Computed properties of WFe2Pt (I-4m2)

WFe2Pt was built from MoFe2Pt (I-4m2) by replacing Mo by W.

We optimised the atoms and lattice with plane-wave PBEsol in VASP, keeping the symmetry. We then ran the hybrid HSE06 (our DFT code) on the result.

Computing times, on virtual CPUs of a shared AMD EPYC server
Method | k-points | One run
PBEsol (VASP) | 13×13×13 | not given
TASK (VASP) | 13×13×13 | not given
r2SCAN (our DFT code) | 13×13×13 | 1.8 min on 1 CPU
HSE06 (our DFT code) | 11×11×11 | 2.8 min on 12 CPUs
HSEsol (our DFT code) | 11×11×11 | 3.5 min on 12 CPUs
PBEsol+DMFT (w2dynamics) | 18×18×18 | not given
One run is the wall time to compute the 4-atom cell from scratch, at fixed geometry with those k-points, plus any analysis of its bands, orbitals and charges, which differs between methods. DMFT's k-points and times are for primitive cells, which can have fewer atoms, and one run covers its bands and all the iterations of its loop.

The anisotropy is the energy with the spins across an axis, as a mean over such directions, less that with them along it. Here that axis is the crystal's main axis of symmetry. It is the spin-orbit part alone, with no dipolar or shape energy, for a perfectly ordered crystal at 0 K, from the magnetic force theorem on a finer k-mesh than the one listed (in the first method, 24×24×24). In tests on 17 metals, PBEsol gave the measured sign for 16, but came within a factor of two for only 10. HSE06 tends to make a metal's bands too wide and its moments too large, so a GGA is often nearer to measurement. Bulk WFe2Pt was computed with parallel spins. At its relaxed geometry under PBEsol, one antiparallel start ends about 55 meV per magnetic atom higher, and no other order was tried.

The crystal is tetragonal (I-4m2). Its primitive cell in JSON:
{"lattice_angstrom": [[-1.8483, 1.8483, 3.7798], [1.8483, -1.8483, 3.7798], [1.8483, 1.8483, -3.7798]], "species": ["Fe", "Fe", "W", "Pt"], "fractional": [[0.5, 0.5, 0.0], [0.25, 0.75, 0.5], [0.0, 0.0, 0.0], [0.75, 0.25, 0.5]]}

Property | PBEsol | HSE06
Formation energy (eV/atom) | −0.121 | n/a
Spin moment per atom (μB) | 0.74 | 0.98
Volume per atom (Å³) | 12.91 | n/a
Magnetocrystalline anisotropy (positive for an easy axis), in meV/atom | 0.051 | n/a

It has no band gap in PBEsol, and the states at the Fermi level are mainly Fe d. It has none in HSE06 or HSEsol either. LDA in our DFT code disagrees on the magnetocrystalline anisotropy (positive for an easy axis), giving 0.178 meV/atom. Dynamical mean-field theory (PBEsol+DMFT in w2dynamics; U = 6.6 eV and J = 0.82 eV on Fe d) describes the paramagnet at 600 K. Such results depend on U and J. The paramagnet is a metal whose quasiparticles are damped, so its mass enhancement is rough. It has a mass enhancement of 2.4 and unscreened d moments of up to 1.3 μB.

At 0 K, PBEsol in our DFT code finds no imaginary vibration at the zone centre, though the machine-learned potential SevenNet-l3i5 finds it unstable, with imaginary vibration at the zone centre (down to 135i cm⁻¹).